Crystal record: Sn2TaSe4Te2 (P3m1)

Sn2TaSe4Te2 was derived from Hf2TaSe4Te2 (P3m1; itself made from HfSe2 by substitution) by replacing Hf by Sn.

How was it computed?
r2SCAN+D3(BJ): meta-GGA DFT (our DFT code), gave the structure
HSE06+D3(BJ): hybrid DFT (our DFT code), relaxed for itself
rVV10: plane-wave DFT (our DFT code), relaxed for itself

Computing times, on virtual CPUs of a shared AMD EPYC server
Method | k-points | One run
r2SCAN+D3(BJ) (our DFT code) | 9×9×2 | 89 s on 1 CPU
rVV10 (our DFT code) | 9×9×2 | 58 s on 1 CPU
r2SCAN+rVV10 (VASP) | 9×9×2 | not given
HSE06+D3(BJ) (our DFT code) | 9×9×2 | 2 min on 6 CPUs
RPA@r2SCAN (VASP) | n/a | not given
One run is the wall time to compute the 9-atom cell from scratch, at fixed geometry with those k-points, plus any analysis of its bands, orbitals and charges, which differs between methods. The RPA's time for a cell covers about twenty starts of its program, on the primitive cell and several k-meshes, which count as one run.

HSE06+D3(BJ) (our DFT code): In tests on layered crystals, this functional made a layer's own lattice about 1% too small, and put the layers about 3% too close. HSE06+D3(BJ) tends to make a metal's bands too wide and its moments too large, so a GGA is often nearer to measurement. The density of states is a broadened average over interpolated bands, and can be 20% or more from the value at the Fermi level itself.

Where are the atoms?
{"space_group": "P3m1 (No. 156)", "abc_angstrom": [3.793, 3.793, 19.31], "angles": [90, 90, 120], "sites": [["Se", "1c", 0.6667, 0.3333, 0.2547], ["Se", "1c", 0.6667, 0.3333, 0.5854], ["Se", "1c", 0.6667, 0.3333, 0.9086], ["Se", "1b", 0.3333, 0.6667, 0.7501], ["Te", "1b", 0.3333, 0.6667, 0.0887], ["Te", "1b", 0.3333, 0.6667, 0.423], ["Sn", "1a", 0, 0, 0.9907], ["Sn", "1a", 0, 0, 0.6681], ["Ta", "1a", 0, 0, 0.3307]]}

What is known of its stability?
At 0 K, r2SCAN+D3(BJ) finds no imaginary vibration at the zone centre. The RPA's numerical error is about 5 meV per atom in a crystal with a clear gap and 15 in one without, or at times three times that, so it doesn't resolve smaller differences. In RPA@r2SCAN (VASP), at the r2SCAN+D3(BJ) geometry, this crystal's formation energy from the elements is −0.397 eV/atom.

What does the calculation predict?
Property | Method and value
Formation energy (eV/atom) | r2SCAN+D3(BJ) gives −0.410, HSE06+D3(BJ) gives −0.403, rVV10 gives −0.276
Volume per atom (Å³) | r2SCAN+D3(BJ) gives 26.73, HSE06+D3(BJ) gives 24.71, rVV10 gives 27.62
Bulk modulus (GPa) | rVV10 gives 34
Density of states at E_F (states/eV per atom) | r2SCAN+D3(BJ) gives 0.36, HSE06+D3(BJ) gives 0.28, rVV10 gives 0.48

It has no band gap in r2SCAN+D3(BJ), and the states at the Fermi level are mainly Ta d and Te p. It has none in HSE06+D3(BJ) either.